Relaxed structures: CaMg2Sb2

Biaxial strain was applied to CaMg2Sb2 in the (0001) plane. Positive strain is tensile. The atoms and the rest of the lattice relaxed, so that the only stress is the imposed one.

CaMg2Sb2 (P-3m1), relaxed in WC (GPAW):
{"group": "P-3m1", "cell": {"a": 4.636, "c": 7.458}, "sites": [["Ca", "1a", 0, 0, 0], ["Mg", "2d", "1/3", "2/3", 0.6319], ["Sb", "2d", "1/3", "2/3", 0.2418]]}

CaMg2Sb2 (P-3m1), relaxed in MS2 (VASP):
{"group": "P-3m1", "cell": {"a": 4.662, "c": 7.544}, "sites": [["Ca", "1a", 0, 0, 0], ["Mg", "2d", "1/3", "2/3", 0.6319], ["Sb", "2d", "1/3", "2/3", 0.2458]]}

CaMg2Sb2 (P-3m1), -1.5% biaxial strain in the (0001) plane, relaxed in MS2 (VASP):
{"group": "P-3m1", "cell": {"a": 4.591, "c": 7.622}, "sites": [["Ca", "1a", 0, 0, 0], ["Mg", "2d", "1/3", "2/3", 0.6291], ["Sb", "2d", "1/3", "2/3", 0.246]]}

CaMg2Sb2 (P-3m1), -1.5% biaxial strain in the (0001) plane, relaxed in LDA (SIESTA):
{"group": "P-3m1", "cell": {"a": 4.538, "c": 7.437}, "sites": [["Ca", "1a", 0, 0, 0], ["Mg", "2d", "1/3", "2/3", 0.6295], ["Sb", "2d", "1/3", "2/3", 0.2391]]}

CaMg2Sb2 (P-3m1), -0.75% biaxial strain in the (0001) plane, relaxed in PBEsol (VASP):
{"group": "P-3m1", "cell": {"a": 4.608, "c": 7.501}, "sites": [["Ca", "1a", 0, 0, 0], ["Mg", "2d", "1/3", "2/3", 0.6303], ["Sb", "2d", "1/3", "2/3", 0.2416]]}

CaMg2Sb2 (P-3m1), -0.75% biaxial strain in the (0001) plane, relaxed in MS2 (VASP):
{"group": "P-3m1", "cell": {"a": 4.626, "c": 7.586}, "sites": [["Ca", "1a", 0, 0, 0], ["Mg", "2d", "1/3", "2/3", 0.6305], ["Sb", "2d", "1/3", "2/3", 0.246]]}

CaMg2Sb2 (P-3m1), -0.75% biaxial strain in the (0001) plane, relaxed in LDA (SIESTA):
{"group": "P-3m1", "cell": {"a": 4.572, "c": 7.399}, "sites": [["Ca", "1a", 0, 0, 0], ["Mg", "2d", "1/3", "2/3", 0.6308], ["Sb", "2d", "1/3", "2/3", 0.2389]]}

CaMg2Sb2 (P-3m1), +0.75% biaxial strain in the (0001) plane, relaxed in PBEsol (VASP):
{"group": "P-3m1", "cell": {"a": 4.677, "c": 7.426}, "sites": [["Ca", "1a", 0, 0, 0], ["Mg", "2d", "1/3", "2/3", 0.633], ["Sb", "2d", "1/3", "2/3", 0.2412]]}

CaMg2Sb2 (P-3m1), +0.75% biaxial strain in the (0001) plane, relaxed in MS2 (VASP):
{"group": "P-3m1", "cell": {"a": 4.696, "c": 7.509}, "sites": [["Ca", "1a", 0, 0, 0], ["Mg", "2d", "1/3", "2/3", 0.6332], ["Sb", "2d", "1/3", "2/3", 0.2457]]}

CaMg2Sb2 (P-3m1), +0.75% biaxial strain in the (0001) plane, relaxed in LDA (SIESTA):
{"group": "P-3m1", "cell": {"a": 4.641, "c": 7.324}, "sites": [["Ca", "1a", 0, 0, 0], ["Mg", "2d", "1/3", "2/3", 0.6333], ["Sb", "2d", "1/3", "2/3", 0.2385]]}

CaMg2Sb2 (P-3m1), +1.5% biaxial strain in the (0001) plane, relaxed in PBEsol (VASP):
{"group": "P-3m1", "cell": {"a": 4.712, "c": 7.388}, "sites": [["Ca", "1a", 0, 0, 0], ["Mg", "2d", "1/3", "2/3", 0.6343], ["Sb", "2d", "1/3", "2/3", 0.241]]}

CaMg2Sb2 (P-3m1), +1.5% biaxial strain in the (0001) plane, relaxed in WC (GPAW):
{"group": "P-3m1", "cell": {"a": 4.705, "c": 7.383}, "sites": [["Ca", "1a", 0, 0, 0], ["Mg", "2d", "1/3", "2/3", 0.6345], ["Sb", "2d", "1/3", "2/3", 0.2414]]}

CaMg2Sb2 (P-3m1), +1.5% biaxial strain in the (0001) plane, relaxed in MS2 (VASP):
{"group": "P-3m1", "cell": {"a": 4.731, "c": 7.472}, "sites": [["Ca", "1a", 0, 0, 0], ["Mg", "2d", "1/3", "2/3", 0.6346], ["Sb", "2d", "1/3", "2/3", 0.2456]]}

CaMg2Sb2 (P-3m1), +1.5% biaxial strain in the (0001) plane, relaxed in LDA (SIESTA):
{"group": "P-3m1", "cell": {"a": 4.676, "c": 7.287}, "sites": [["Ca", "1a", 0, 0, 0], ["Mg", "2d", "1/3", "2/3", 0.6345], ["Sb", "2d", "1/3", "2/3", 0.2383]]}

CaMg2Sb2 (P-3m1), +1.5% biaxial strain in the (0001) plane, other dimensions held, relaxed in PBEsol (VASP):
{"group": "P-3m1", "cell": {"a": 4.712, "c": 7.463}, "sites": [["Ca", "1a", 0, 0, 0], ["Mg", "2d", "1/3", "2/3", 0.6333], ["Sb", "2d", "1/3", "2/3", 0.2421]]}

CaMg2Sb2 (P-3m1), +1.5% biaxial strain in the (0001) plane, other dimensions held, relaxed in MS2 (VASP):
{"group": "P-3m1", "cell": {"a": 4.731, "c": 7.549}, "sites": [["Ca", "1a", 0, 0, 0], ["Mg", "2d", "1/3", "2/3", 0.6335], ["Sb", "2d", "1/3", "2/3", 0.2466]]}

CaMg2Sb2 (P-3m1), +1.5% biaxial strain in the (0001) plane, other dimensions held, relaxed in LDA (SIESTA):
{"group": "P-3m1", "cell": {"a": 4.676, "c": 7.362}, "sites": [["Ca", "1a", 0, 0, 0], ["Mg", "2d", "1/3", "2/3", 0.6335], ["Sb", "2d", "1/3", "2/3", 0.2393]]}
